Trigonal Au3CuIn2Sn6 from first principles

The starting structure is that of AuSn (P6_3/mmc), with 1/3 of the Au replaced by In and 1/6 of the Au replaced by Cu in one ordered arrangement.

Method
We optimised the atoms and lattice with plane-wave r2SCAN in our DFT code, keeping the symmetry. For comparison we relaxed it with PBEsol (our DFT code), the machine-learned potential PET-MAD-S 1.6 and r2SCAN+D3(BJ) (our DFT code).

Computing times, on virtual CPUs of a shared AMD EPYC server
Method | k-points | One run
r2SCAN (our DFT code) | 9×9×2 | 70 s on 1 CPU
r2SCAN (VASP) | 9×9×2 | not given
PBEsol (our DFT code) | 9×9×2 | 42 s on 1 CPU
r2SCAN+D3(BJ) (our DFT code) | 9×9×2 | 47 s on 1 CPU
HSE06 (our DFT code) | 9×9×2 | 45 s on 12 CPUs
HISS (our DFT code) | 9×9×2 | 73 s on 12 CPUs
PET-MAD-S 1.6 | n/a | under 1 s on 1 CPU
One run is the wall time to compute the 12-atom cell from scratch, at fixed geometry with those k-points, plus any analysis of its bands, orbitals and charges, which differs between methods.

The density of states is a broadened average over interpolated bands, and can be 20% or more from the value at the Fermi level itself.

Structure
data_Au3CuIn2Sn6
_symmetry_space_group_name_H-M 'P-3m1'
_symmetry_Int_Tables_number 164
_cell_length_a 4.422
_cell_length_b 4.422
_cell_length_c 17.196
_cell_angle_alpha 90
_cell_angle_beta 90
_cell_angle_gamma 120
loop_
_atom_site_label
_atom_site_fract_x
_atom_site_fract_y
_atom_site_fract_z
Cu1 0 0 0
In1 0 0 0.1641
Sn1 0.3333 0.6667 0.0578
Sn2 0.6667 0.3333 0.2686
Sn3 0.3333 0.6667 0.4165
Au1 0 0 0.3355
Au2 0 0 0.5

Stability
At 0 K, PBEsol finds no imaginary vibration at the zone centre.

Properties
Property | r2SCAN | PBEsol | PET-MAD-S 1.6 | r2SCAN+D3(BJ)
Formation energy (eV/atom) | −0.030 | −0.091 | −0.033 | −0.030
Volume per atom (Å³) | 24.27 | 23.76 | 24.12 | 23.77
Bulk modulus (GPa) | n/a | 63 | 61 | n/a
Density of states within 0.4 eV of E_F (states/eV per atom) | 0.39 | 0.41 | n/a | 0.38
Highest phonon at Γ (cm⁻¹) | n/a | 156 | 157 | n/a

It has no band gap in r2SCAN. It has none in HSE06 or HISS either.